Relaxed structures: Hf3Si

Films of Hf3Si were cut with (100) or (110) faces. Each has the bulk's composition, and bare surfaces. The in-plane lattice was held at the bulk's, and all atoms relaxed.

Hf3Si (I-4), relaxed in r2SCAN+D3(BJ)-ATM:
{"group": "I-4", "cell": {"a": 10.83, "c": 5.363}, "sites": [["Hf", "8g", 0.0285, 0.1386, 0.77], ["Hf", "8g", 0.0827, 0.6091, 0.9817], ["Hf", "8g", 0.1822, 0.7162, 0.4981], ["Si", "8g", 0.0399, 0.2058, 0.2787]]}

The (100) surface of Hf3Si (I-4), 10.8 Å film, relaxed in r2SCAN:
32
Lattice="10.8627 0 0 0 5.3804 0 0 0 23.1754" pbc="T T F"
Hf 9.227 1.318 6.591
Si 8.64 3.928 6.569
Hf 4.504 0.188 7.295
Hf 6.31 2.724 7.46
Hf 0.215 4.123 7.745
Hf 3.033 2.702 8.105
Si 0.449 1.45 8.267
Hf 7.36 0 8.512
Hf 8.873 2.645 9.242
Si 4.969 4.16 9.418
Hf 2.355 5.34 9.584
Hf 5.093 1.452 10.048
Hf 9.962 5.23 10.422
Hf 1.2 2.743 10.628
Si 7.671 1.155 11.164
Hf 6.948 3.887 11.261
Hf 3.915 3.887 11.914
Si 3.192 1.155 12.012
Hf 9.663 2.743 12.547
Hf 0.9 5.23 12.754
Hf 5.77 1.452 13.127
Hf 8.508 5.34 13.591
Si 5.894 4.16 13.757
Hf 1.989 2.645 13.934
Hf 3.503 0 14.663
Si 10.413 1.45 14.909
Hf 7.83 2.702 15.071
Hf 10.648 4.123 15.43
Hf 4.553 2.724 15.715
Hf 6.359 0.188 15.88
Hf 1.636 1.318 16.585
Si 2.222 3.928 16.606

The (100) surface of Hf3Si (I-4), 10.8 Å film, relaxed in PBEsol:
32
Lattice="10.778 0 0 0 5.3246 0 0 0 23.1754" pbc="T T F"
Hf 9.16 1.299 6.625
Si 8.565 3.899 6.6
Hf 4.449 0.193 7.329
Hf 6.25 2.699 7.487
Hf 0.225 4.075 7.759
Hf 2.991 2.667 8.135
Si 0.434 1.429 8.316
Hf 7.292 0.011 8.529
Hf 8.799 2.625 9.245
Si 4.923 4.116 9.437
Hf 2.331 5.278 9.61
Hf 5.049 1.438 10.065
Hf 9.892 5.17 10.42
Hf 1.189 2.709 10.643
Si 7.619 1.143 11.163
Hf 6.892 3.846 11.259
Hf 3.886 3.846 11.916
Si 3.159 1.143 12.012
Hf 9.589 2.709 12.533
Hf 0.886 5.17 12.756
Hf 5.729 1.438 13.111
Hf 8.446 5.278 13.565
Si 5.855 4.116 13.738
Hf 1.979 2.625 13.931
Hf 3.486 0.011 14.646
Si 10.344 1.429 14.859
Hf 7.787 2.667 15.04
Hf 10.553 4.075 15.416
Hf 4.528 2.699 15.689
Hf 6.329 0.193 15.847
Hf 1.617 1.299 16.55
Si 2.213 3.899 16.576

The (110) surface of Hf3Si (I-4), 7.6 Å film, relaxed in r2SCAN:
16
Lattice="5.3804 0 0 -2.6902 7.6811 0 0 0 19.0843" pbc="T T F"
Hf 2.79 3.574 6.693
Hf 1.412 6.351 6.773
Si -1.284 5.85 6.966
Hf 1.286 0.87 7.096
Si 3.941 1.269 7.46
Hf 0.15 3.678 8.074
Hf -0.058 6.909 9.311
Hf 2.523 5.286 9.417
Hf 2.523 2.395 9.667
Hf -0.058 0.772 9.773
Hf 0.15 4.004 11.01
Si -1.44 6.412 11.625
Hf 1.286 6.811 11.988
Si 4.097 1.831 12.118
Hf 1.412 1.33 12.311
Hf 2.79 4.107 12.392

The (110) surface of Hf3Si (I-4), 7.6 Å film, relaxed in PBEsol:
16
Lattice="5.3246 0 0 -2.6623 7.6212 0 0 0 19.0843" pbc="T T F"
Hf 2.745 3.535 6.715
Hf 1.404 6.292 6.791
Si -1.259 5.789 6.994
Hf 1.267 0.857 7.11
Si 3.895 1.252 7.499
Hf 0.134 3.632 8.091
Hf -0.045 6.861 9.308
Hf 2.509 5.241 9.412
Hf 2.509 2.38 9.672
Hf -0.045 0.76 9.776
Hf 0.134 3.989 10.993
Si -1.43 6.369 11.586
Hf 1.267 6.764 11.975
Si 4.066 1.832 12.09
Hf 1.404 1.329 12.293
Hf 2.745 4.086 12.37

The (110) surface of Hf3Si (I-4), 7.6 Å film, relaxed in r2SCAN+D3(BJ)-ATM:
16
Lattice="5.3624 0 0 -2.6812 7.6582 0 0 0 19.0843" pbc="T T F"
Hf 2.779 3.559 6.687
Hf 1.407 6.333 6.769
Si -1.279 5.83 6.969
Hf 1.279 0.867 7.096
Si 3.926 1.264 7.471
Hf 0.148 3.667 8.078
Hf -0.054 6.887 9.308
Hf 2.519 5.27 9.413
Hf 2.519 2.388 9.672
Hf -0.054 0.771 9.776
Hf 0.148 3.992 11.006
Si -1.436 6.394 11.613
Hf 1.279 6.791 11.989
Si 4.084 1.828 12.116
Hf 1.407 1.325 12.315
Hf 2.779 4.099 12.397
